Relaxed structures: TiNiSi

In TiNiSi, every Ni atom was replaced by Co, Ru or Pt. Each began in the structure of TiNiSi, and the atoms and the lattice relaxed within its symmetry.

TiRuSi (Pnma), relaxed in PBEsol (VASP):
{"group": "Pnma", "cell": {"a": 6.03, "b": 3.928, "c": 7.178}, "sites": [["Ru", "4c", 0.1644, 0.25, 0.5547], ["Si", "4c", 0.2248, 0.75, 0.3754], ["Ti", "4c", 0.0173, 0.25, 0.1868]]}

TiPtSi (Pnma), held on the lattice of TiNiSi, relaxed in PBEsol (VASP):
{"group": "Pnma", "cell": {"a": 6.093, "b": 3.626, "c": 6.953}, "sites": [["Pt", "4c", 0.1475, 0.25, 0.5621], ["Si", "4c", 0.2472, 0.75, 0.3748], ["Ti", "4c", 0.028, 0.25, 0.1751]]}
